Relaxed structures from a DFT study of interstitial Mg in ZrO2 (P21/c)

They can include metastable forms and reference structures, such as a clean host or a free molecule. Learned potentials proposed many of the starting structures, and made any amorphous part.

A periodic cell (MgO48Zr24), relaxed in HSE06:
73
Lattice="6.0144 -5.2253 -5.2696 6.0144 5.2253 -5.2696 3.4302 0 10.5104" pbc="T T T"
Zr 10.56 -0.317 -7.065
O 8.569 0.819 -7.016
Zr 7.359 2.425 -6.393
Zr 7.386 -2.81 -6.342
O 9.086 -1.651 -6.008
O 10.835 1.178 -5.365
O 11.477 -1.295 -5.151
Mg 8.946 0.188 -5.154
O 6.289 3.961 -5.22
O 6.229 -1.267 -5.134
O 8.146 -3.452 -4.434
O 8.129 1.776 -4.436
Zr 9.89 -2.451 -4.143
Zr 12.098 0.201 -3.722
Zr 6.726 0.239 -3.587
O 8.704 -0.8 -3.494
O 5.422 -3.854 -2.776
O 10.502 1.351 -2.746
O 6.113 3.781 -2.655
O 5.167 1.375 -2.642
O 5.786 -1.387 -2.472
O 10.977 -1.345 -2.518
O 7.655 -4.389 -1.794
O 2.494 0.866 -1.785
O 7.645 0.854 -1.776
O 12.836 0.869 -1.83
Zr 14.578 -0.212 -1.561
Zr 4.238 -0.215 -1.498
Zr 9.396 -0.206 -1.53
Zr 6.496 -2.844 -1.084
Zr 6.482 2.405 -1.069
O 8.225 -1.764 -0.847
O 3.07 -1.742 -0.793
O 8.262 3.468 -0.817
O 4.924 1.253 -0.051
O 10.098 1.252 -0.115
O 5.411 -1.286 0.136
O 10.539 -1.275 0.117
O 7.211 -3.481 0.806
O 7.269 1.726 0.836
O 12.418 1.711 0.816
Zr 8.981 -2.409 1.089
Zr 3.847 -2.331 1.137
Zr 8.991 2.821 1.085
Zr 0.955 0.213 1.499
Zr 11.244 0.19 1.541
Zr 6.096 0.209 1.557
O 7.816 -0.892 1.812
O 12.996 -0.921 1.755
O 2.733 -0.791 1.8
O 7.814 4.357 1.801
O 9.645 -3.879 2.489
O 9.691 1.336 2.503
O 4.528 1.341 2.555
O 10.144 -1.354 2.742
O 10.125 3.876 2.711
O 4.989 -1.347 2.774
O 6.844 0.863 3.445
Zr 8.564 -0.239 3.725
Zr 3.397 -0.219 3.756
Zr 5.641 -2.844 4.17
Zr 5.658 2.39 4.173
O 7.363 -1.75 4.447
O 7.379 3.48 4.413
O 9.247 -3.955 5.119
O 9.197 1.275 5.104
O 4.064 1.265 5.151
O 4.554 -1.271 5.384
O 6.402 1.713 6.048
Zr 8.116 -2.399 6.342
Zr 8.19 2.764 6.294
Zr 5.215 0.224 6.789
O 6.942 -0.874 7.082

A periodic cell (MgO48Zr24, charge +2), relaxed in DD-RSH-CAM:
73
Lattice="6.0144 -5.2253 -5.2696 6.0144 5.2253 -5.2696 3.4302 0 10.5104" pbc="T T T"
O 8.498 0.874 -7.148
Zr 10.199 -0.238 -6.891
Zr 7.325 -2.823 -6.411
O 9.082 -1.766 -6.137
O 10.806 1.212 -5.334
O 6.228 -1.272 -5.176
O 11.439 -1.259 -5.246
O 6.191 3.946 -5.198
O 8.049 1.756 -4.514
O 8.071 -3.42 -4.436
Zr 10.013 -2.403 -4.364
Zr 9.72 2.858 -4.141
Zr 6.883 0.273 -3.835
Zr 12.045 0.194 -3.707
O 8.658 -0.912 -3.521
O 5.272 -3.924 -2.758
Mg 7.785 -2.418 -2.816
O 5.355 1.304 -2.828
O 10.479 1.367 -2.76
O 10.959 -1.323 -2.587
O 5.778 3.864 -2.592
O 5.92 -1.464 -2.548
O 7.62 -4.182 -1.926
O 7.7 0.905 -1.937
O 12.814 0.902 -1.876
O 2.515 0.875 -1.843
Zr 4.201 -0.228 -1.592
Zr 9.408 -0.175 -1.572
Zr 14.521 -0.225 -1.59
Zr 6.535 2.386 -1.196
Zr 6.22 -2.892 -0.889
O 8.155 -1.766 -0.942
O 3.045 -1.733 -0.822
O 8.187 3.545 -0.85
O 4.939 1.269 -0.208
O 10.056 1.282 -0.175
O 5.313 -1.292 0.125
O 10.468 -1.256 0.051
O 7.234 1.72 0.71
O 12.371 1.731 0.737
O 7.201 -3.526 0.774
Zr 8.952 -2.401 1.023
Zr 8.941 2.843 1.055
Zr 0.804 0.162 1.487
Zr 6.067 0.223 1.499
Zr 11.177 0.225 1.467
O 2.536 -0.862 1.821
O 7.741 -0.915 1.767
O 12.881 -0.908 1.764
O 7.743 4.323 1.815
O 9.647 -3.877 2.44
O 9.623 1.347 2.437
O 4.47 1.384 2.423
O 10.062 -1.352 2.693
O 4.868 -1.304 2.737
O 10.077 3.887 2.701
O 6.798 0.894 3.349
Zr 3.337 -0.178 3.697
Zr 8.514 -0.227 3.668
Zr 5.6 -2.804 4.126
Zr 5.611 2.392 4.099
Zr 10.759 2.4 4.072
O 7.321 -1.71 4.43
O 7.303 3.504 4.421
O 9.219 -3.965 5.098
O 4.033 1.283 5.074
O 9.196 1.268 5.055
O 4.485 -1.253 5.356
O 6.357 1.7 5.987
Zr 8.061 -2.414 6.298
Zr 8.052 2.815 6.285
Zr 5.177 0.213 6.746
O 6.935 -0.893 7.072

A periodic cell (MgO48Zr24, charge +1, net moment 1 μB), relaxed in DD-RSH-CAM:
73
Lattice="6.0144 -5.2253 -5.2696 6.0144 5.2253 -5.2696 3.4302 0 10.5104" pbc="T T T"
O 8.494 0.876 -7.149
Zr 10.199 -0.222 -6.892
Zr 7.347 -2.849 -6.434
Zr 7.332 2.405 -6.409
O 9.098 -1.771 -6.15
O 11.452 -1.248 -5.253
O 10.784 1.211 -5.345
O 6.23 -1.282 -5.217
O 6.166 3.939 -5.185
O 8.044 1.739 -4.494
O 8.078 -3.415 -4.441
Zr 10.027 -2.404 -4.371
Zr 9.702 2.863 -4.144
Zr 6.864 0.249 -3.82
Zr 12.047 0.216 -3.721
O 8.693 -0.905 -3.53
O 5.275 -3.932 -2.791
Mg 7.805 -2.422 -2.816
O 5.357 1.338 -2.822
O 10.477 1.367 -2.76
O 6.032 -1.415 -2.635
O 10.974 -1.324 -2.588
O 5.779 3.878 -2.585
O 7.621 -4.2 -1.93
O 7.697 0.893 -1.924
O 12.809 0.903 -1.872
O 2.5 0.845 -1.847
Zr 4.267 -0.306 -1.607
Zr 9.413 -0.176 -1.575
Zr 14.515 -0.228 -1.589
Zr 6.526 2.379 -1.194
O 8.162 -1.76 -0.951
Zr 6.18 -2.833 -0.935
O 8.186 3.537 -0.842
O 2.96 -1.714 -0.749
O 4.954 1.276 -0.191
O 10.057 1.283 -0.171
O 10.466 -1.259 0.048
O 5.317 -1.265 0.16
O 7.242 1.724 0.719
O 12.375 1.723 0.731
O 7.172 -3.494 0.784
Zr 8.933 -2.409 1.018
Zr 8.941 2.842 1.063
Zr 0.81 0.165 1.485
Zr 6.058 0.233 1.5
Zr 11.173 0.225 1.466
O 2.53 -0.864 1.842
O 7.745 -0.903 1.762
O 12.874 -0.911 1.764
O 7.743 4.333 1.807
O 9.63 -3.88 2.431
O 9.619 1.339 2.438
O 4.466 1.39 2.439
O 10.068 -1.361 2.68
O 10.065 3.88 2.71
O 4.862 -1.3 2.752
O 6.799 0.896 3.357
Zr 3.323 -0.177 3.708
Zr 8.52 -0.233 3.663
Zr 5.594 -2.801 4.127
Zr 5.609 2.39 4.106
O 7.317 -1.713 4.421
O 7.295 3.503 4.418
O 9.227 -3.968 5.082
O 4.025 1.286 5.08
O 9.185 1.253 5.066
O 4.485 -1.255 5.37
O 6.354 1.697 5.991
Zr 8.073 -2.421 6.293
Zr 8.051 2.813 6.297
Zr 5.185 0.208 6.771
O 6.941 -0.91 7.058

A periodic cell (MgO48Zr24), relaxed in DD-RSH-CAM:
73
Lattice="6.0144 -5.2253 -5.2696 6.0144 5.2253 -5.2696 3.4302 0 10.5104" pbc="T T T"
O 8.517 0.877 -7.105
Zr 10.221 -0.191 -6.76
Zr 7.354 -2.826 -6.354
Zr 7.373 2.394 -6.351
O 9.047 -1.679 -6.009
O 10.984 1.272 -5.39
O 6.236 -1.254 -5.194
O 11.402 -1.219 -5.116
O 6.19 3.962 -5.109
O 8.111 1.76 -4.491
O 8.063 -3.452 -4.398
Zr 9.875 -2.207 -4.117
Zr 6.945 0.263 -3.786
Zr 12.12 0.277 -3.739
Zr 6.718 -5.038 -3.638
O 8.675 -0.796 -3.436
O 5.389 1.335 -2.782
O 10.579 1.356 -2.754
O 5.278 -3.875 -2.731
O 5.9 -1.386 -2.627
O 10.973 -1.343 -2.487
O 5.752 3.886 -2.471
O 7.688 0.898 -1.855
O 12.893 0.936 -1.86
O 7.648 -4.395 -1.836
O 2.566 0.826 -1.658
Zr 4.405 -0.3 -1.606
Zr 9.406 -0.185 -1.522
Zr 14.543 -0.234 -1.531
Zr 6.54 -2.838 -1.136
Zr 6.498 2.37 -1.09
O 3.122 -1.802 -0.877
O 8.311 -1.764 -0.845
O 8.191 3.509 -0.775
O 4.882 1.366 -0.16
O 10.082 1.279 -0.139
O 5.705 -1.361 -0.019
O 10.557 -1.259 0.136
Mg 3.297 0.409 0.66
O 7.332 -3.546 0.76
O 7.235 1.698 0.76
O 12.413 1.708 0.756
Zr 3.908 -2.317 0.992
Zr 8.998 -2.388 1.083
Zr 8.938 2.818 1.108
Zr 6.024 0.151 1.485
Zr 11.224 0.223 1.514
O 2.479 -0.869 1.828
O 7.778 -0.945 1.839
O 12.922 -0.898 1.843
O 7.772 4.306 1.877
O 4.365 1.318 2.389
O 9.716 -3.886 2.508
O 9.643 1.337 2.48
O 10.103 -1.349 2.744
O 4.91 -1.33 2.771
O 10.099 3.884 2.779
O 6.774 0.901 3.389
Zr 8.524 -0.215 3.689
Zr 3.352 -0.231 3.766
Zr 5.623 -2.831 4.15
Zr 5.634 2.376 4.163
O 7.318 -1.686 4.467
O 7.318 3.502 4.49
O 9.212 -3.948 5.141
O 4.097 1.246 5.111
O 9.206 1.277 5.106
O 4.494 -1.278 5.428
O 6.378 1.702 6.085
Zr 8.109 -2.379 6.303
Zr 8.069 2.814 6.362
Zr 5.209 0.178 6.83
O 6.926 -0.908 7.088

A periodic cell (MgO48Zr24, charge +1, net moment 1 μB), relaxed in DD-RSH-CAM:
73
Lattice="6.0144 -5.2253 -5.2696 6.0144 5.2253 -5.2696 3.4302 0 10.5104" pbc="T T T"
O 8.503 0.88 -7.157
Zr 10.245 -0.202 -6.872
Zr 7.335 -2.813 -6.417
O 9.087 -1.741 -6.13
O 10.678 1.158 -5.283
O 6.23 -1.266 -5.188
O 11.466 -1.271 -5.237
O 6.19 3.947 -5.203
O 8.03 1.77 -4.507
O 8.07 -3.409 -4.435
Zr 9.999 -2.386 -4.36
Zr 9.772 2.826 -4.171
Zr 6.878 0.278 -3.83
Zr 12.042 0.192 -3.711
O 8.634 -0.931 -3.496
O 5.285 -3.904 -2.79
Mg 7.742 -2.442 -2.773
O 5.35 1.326 -2.83
O 10.492 1.356 -2.735
O 5.88 -1.402 -2.575
O 10.951 -1.327 -2.588
O 5.792 3.878 -2.589
O 7.666 -4.257 -1.942
O 7.693 0.896 -1.928
O 12.819 0.894 -1.869
O 2.512 0.885 -1.846
Zr 4.214 -0.217 -1.598
Zr 9.405 -0.182 -1.564
Zr 14.529 -0.221 -1.592
Zr 6.532 2.395 -1.194
Zr 6.183 -2.874 -0.866
O 3.068 -1.758 -0.858
O 8.179 -1.77 -0.932
O 8.204 3.523 -0.852
O 4.931 1.307 -0.217
O 10.06 1.273 -0.162
O 10.481 -1.264 0.05
O 5.279 -1.197 0.111
O 7.239 1.716 0.71
O 12.378 1.73 0.737
O 7.202 -3.532 0.799
Zr 8.939 -2.407 1.015
Zr 8.946 2.838 1.052
Zr 0.839 0.153 1.487
Zr 6.055 0.231 1.489
Zr 11.19 0.22 1.472
O 2.556 -0.88 1.79
O 7.741 -0.909 1.762
O 12.888 -0.908 1.765
O 7.749 4.317 1.813
O 9.645 -3.88 2.434
O 9.625 1.346 2.439
O 4.48 1.383 2.417
O 10.062 -1.352 2.688
O 4.895 -1.323 2.726
O 10.082 3.886 2.701
O 6.801 0.897 3.354
Zr 3.334 -0.194 3.67
Zr 8.512 -0.226 3.661
Zr 5.6 -2.811 4.127
Zr 5.612 2.389 4.101
Zr 10.768 2.393 4.078
O 7.325 -1.714 4.419
O 7.305 3.506 4.417
O 9.234 -3.961 5.084
O 4.04 1.273 5.067
O 9.188 1.265 5.051
O 4.493 -1.263 5.36
O 6.358 1.705 5.987
Zr 8.068 -2.401 6.295
Zr 8.054 2.828 6.287
Zr 5.175 0.215 6.74
O 6.923 -0.883 7.056

A periodic cell (MgO48Zr24), relaxed in DD-RSH-CAM:
73
Lattice="6.0144 -5.2253 -5.2696 6.0144 5.2253 -5.2696 3.4302 0 10.5104" pbc="T T T"
Zr 10.548 -0.311 -7.062
O 8.574 0.83 -7.015
Zr 7.362 2.427 -6.384
Zr 7.391 -2.814 -6.343
O 9.07 -1.644 -5.987
O 10.854 1.186 -5.376
Mg 8.946 0.185 -5.153
O 6.27 3.954 -5.206
O 6.203 -1.281 -5.126
O 11.467 -1.302 -5.143
O 8.163 -3.477 -4.457
O 8.144 1.769 -4.454
Zr 9.893 -2.45 -4.148
Zr 12.096 0.202 -3.724
Zr 6.744 0.22 -3.587
O 8.715 -0.801 -3.493
O 5.44 -3.864 -2.792
O 10.519 1.348 -2.755
O 5.188 1.375 -2.663
O 6.095 3.785 -2.651
O 5.767 -1.382 -2.461
O 10.965 -1.346 -2.503
O 12.853 0.894 -1.854
O 7.677 -4.362 -1.821
O 2.511 0.891 -1.816
O 7.666 0.877 -1.802
Zr 14.572 -0.219 -1.557
Zr 4.232 -0.211 -1.501
Zr 9.397 -0.206 -1.531
Zr 6.498 -2.848 -1.088
Zr 6.49 2.405 -1.074
O 3.054 -1.709 -0.774
O 8.209 -1.739 -0.828
O 8.243 3.494 -0.788
O 4.94 1.257 -0.065
O 10.11 1.254 -0.128
O 5.398 -1.284 0.147
O 10.525 -1.275 0.134
O 7.231 -3.508 0.779
O 7.292 1.699 0.804
O 12.431 1.686 0.798
Zr 8.979 -2.408 1.09
Zr 3.844 -2.331 1.137
Zr 8.988 2.825 1.091
Zr 0.963 0.211 1.495
Zr 11.246 0.19 1.547
Zr 6.103 0.215 1.552
O 7.801 -0.919 1.845
O 12.978 -0.943 1.778
O 2.716 -0.814 1.826
O 7.793 4.331 1.831
O 9.657 -3.882 2.475
O 4.543 1.338 2.539
O 9.708 1.336 2.496
O 10.112 3.879 2.727
O 4.974 -1.345 2.785
O 10.126 -1.35 2.757
O 6.862 0.888 3.415
Zr 8.558 -0.239 3.736
Zr 3.395 -0.221 3.758
Zr 5.643 -2.845 4.168
Zr 5.661 2.386 4.167
O 7.357 3.504 4.441
O 7.338 -1.725 4.475
O 9.263 -3.958 5.107
O 4.078 1.269 5.138
O 9.205 1.281 5.106
O 4.536 -1.274 5.398
O 6.417 1.69 6.02
Zr 8.107 -2.396 6.348
Zr 8.178 2.765 6.292
Zr 5.218 0.224 6.785
O 6.922 -0.895 7.105
